Trigonal V3N2 from first principles

This crystal was built from Nb3N2 (R-3c) by replacing Nb by V.

Method
Our DFT code relaxed the cell in r2SCAN, with our DFT code's soft PAW datasets, plane waves to 500 eV, Gaussian smearing of 0.1 eV. A copy was also relaxed with the hybrid HSE06 (our DFT code).

Computing times, on virtual CPUs of a shared AMD EPYC server
Method | k-points | One run
r2SCAN (our DFT code) | 7×7×7 | 26 s on 1 CPU
rSCAN (VASP) | 7×7×7 | not given
HSE06 (our DFT code) | 7×7×7 | 64 s on 4 CPUs
HISS+SOC (our DFT code) | 7×7×7 | 5 min on 16 CPUs
PBEsol+DMFT (w2dynamics) | 8×8×8 | not given
One run is the wall time to compute the 10-atom cell from scratch, at fixed geometry with those k-points, plus any analysis of its bands, orbitals and charges, which differs between methods. DMFT's k-points and times are for primitive cells, which can have fewer atoms, and one run covers its bands and all the iterations of its loop.

The resistivity is only the part that phonons cause in a perfect, ordered crystal, by the Boltzmann equation with harmonic phonons and no thermal expansion. In tests, half of 74 compounds measured 1.1 to 2 times r2SCAN's value, or 1.2 to 2.1 times PBEsol's, in part from their defects. A quarter measured more, carbides often several times as much, and a few about a third less than was computed. With a mean free path under about 3 nm a real metal's resistivity begins to saturate. That is left out, and may be why PBEsol puts titanium's and vanadium's about 25% high. Vanadium's is 60% high in r2SCAN, which makes its coupling too strong. The mean over directions is the inverse of the mean conductivity, and is near a polycrystal's value. HSE06 tends to make a metal's bands too wide and its moments too large, so a GGA is often nearer to measurement.

Structure
data_V3N2
_symmetry_space_group_name_H-M 'R-3c'
_symmetry_Int_Tables_number 167
_cell_length_a 4.858
_cell_length_b 4.858
_cell_length_c 14.262
_cell_angle_alpha 90
_cell_angle_beta 90
_cell_angle_gamma 120
loop_
_atom_site_label
_atom_site_fract_x
_atom_site_fract_y
_atom_site_fract_z
N1 0 0 0.1584
V1 0 0.3228 0.25

Stability
At 0 K, r2SCAN finds no imaginary vibration in a supercell of 80 atoms.

Properties
Method | Formation energy (eV/atom) | Volume per atom (Å³) | Resistivity from phonons at 300 K (mean over directions), in μΩ cm
r2SCAN | −1.153 | 9.72 | 55.5
HSE06 | −1.118 | 9.49 | n/a

It has no band gap in r2SCAN, and the states at the Fermi level are mainly V d. It has none in HSE06 or HISS+SOC either. Dynamical mean-field theory (PBEsol+DMFT in w2dynamics; U = 5.8 eV and J = 0.64 eV on V d; a static U of 6 eV on N p) describes the paramagnet at 600 K. Such results depend on U and J, and some true Mott insulators stay metals. The paramagnet is a Fermi liquid. It has a mass enhancement of 1.3 and no large unscreened d moment.